Relaxed structures: Y3Al2

Films of Y3Al2 with (100) faces were cut to different thicknesses. Each has the bulk's composition, and bare surfaces. The in-plane lattice was held at the bulk's, and all atoms relaxed.

Y3Al2 (P42/mnm), relaxed in PBE (VASP):
{"group": "P4_2/mnm", "cell": {"a": 8.245, "c": 7.63}, "sites": [["Al", "8j", 0.1187, 0.8813, 0.3026], ["Y", "4d", 0, 0.5, 0.25], ["Y", "4f", 0.152, 0.152, 0], ["Y", "4g", 0.2008, 0.2008, 0.5]]}

The (100) surface of Y3Al2 (P42/mnm), 4.1 Å film, relaxed in PBE (VASP):
10
Lattice="8.2445 0 0 0 7.6308 0 0 0 16.3085" pbc="T T F"
Y 1.521 3.815 6.401
Y 1.224 0 7.082
Al 7.182 2.402 7.282
Al 7.182 5.228 7.282
Y 4.122 1.935 8.154
Y 4.122 5.696 8.154
Al 1.062 2.402 9.027
Al 1.062 5.228 9.027
Y 7.02 0 9.227
Y 6.724 3.815 9.907

The (100) surface of Y3Al2 (P42/mnm), 8.2 Å film, relaxed in PBE (VASP):
20
Lattice="8.2445 0 0 0 7.6308 0 0 0 20.4291" pbc="T T F"
Y 1.541 3.815 6.52
Y 1.149 0 7
Al 7.267 2.4 7.261
Al 7.267 5.231 7.261
Y 4.165 1.967 8.224
Y 4.165 5.663 8.224
Al 1.041 2.353 9.148
Al 1.041 5.278 9.148
Y 6.986 0 9.322
Y 6.6 3.815 9.897
Y 2.478 0 10.532
Y 2.864 3.815 11.107
Al 5.164 1.462 11.281
Al 5.164 6.169 11.281
Y 0.043 1.848 12.205
Y 0.043 5.783 12.205
Al 3.144 1.416 13.168
Al 3.144 6.215 13.168
Y 5.272 3.815 13.429
Y 5.664 0 13.909

The (100) surface of Y3Al2 (P42/mnm), 12.4 Å film, relaxed in PBE (VASP):
30
Lattice="8.2445 0 0 0 7.6308 0 0 0 24.5497" pbc="T T F"
Y 1.494 3.815 6.526
Y 1.107 0 6.99
Al 7.226 2.383 7.273
Al 7.226 5.248 7.273
Y 4.122 1.96 8.203
Y 4.122 5.67 8.203
Al 1.011 2.334 9.155
Al 1.011 5.297 9.155
Y 6.941 0 9.348
Y 6.561 3.815 9.871
Y 2.445 0 10.587
Y 2.901 3.815 11.032
Al 5.087 1.471 11.294
Al 5.087 6.16 11.294
Y 0 1.917 12.275
Y 0 5.713 12.275
Al 3.158 1.471 13.256
Al 3.158 6.16 13.256
Y 5.343 3.815 13.518
Y 5.8 0 13.963
Y 1.683 3.815 14.678
Y 1.304 0 15.202
Al 7.234 2.334 15.395
Al 7.234 5.297 15.395
Y 4.122 1.96 16.347
Y 4.122 5.67 16.347
Al 1.018 2.383 17.277
Al 1.018 5.248 17.277
Y 7.137 0 17.56
Y 6.75 3.815 18.024

The (100) surface of Y3Al2 (P42/mnm), 16.5 Å film, relaxed in PBE (VASP):
40
Lattice="8.2445 0 0 0 7.6308 0 0 0 28.6703" pbc="T T F"
Y 1.511 3.815 6.526
Y 1.119 0 6.999
Al 7.242 2.384 7.28
Al 7.242 5.247 7.28
Y 4.14 1.968 8.196
Y 4.14 5.663 8.196
Al 1.03 2.333 9.155
Al 1.03 5.298 9.155
Y 6.941 0 9.34
Y 6.579 3.815 9.877
Y 2.484 0 10.586
Y 2.924 3.815 11.031
Al 5.105 1.484 11.299
Al 5.105 6.147 11.299
Y 0.037 1.918 12.272
Y 0.037 5.713 12.272
Al 3.166 1.488 13.261
Al 3.166 6.143 13.261
Y 5.384 3.815 13.535
Y 5.817 0 13.927
Y 1.695 3.815 14.743
Y 1.262 0 15.135
Al 7.289 2.328 15.409
Al 7.289 5.303 15.409
Y 4.159 1.897 16.399
Y 4.159 5.733 16.399
Al 0.982 2.331 17.372
Al 0.982 5.3 17.372
Y 7.046 0 17.639
Y 6.606 3.815 18.084
Y 2.457 0 18.794
Y 2.819 3.815 19.331
Al 5.153 1.483 19.515
Al 5.153 6.148 19.515
Y 0.017 1.848 20.474
Y 0.017 5.783 20.474
Al 3.12 1.431 21.39
Al 3.12 6.2 21.39
Y 5.242 3.815 21.672
Y 5.633 0 22.144
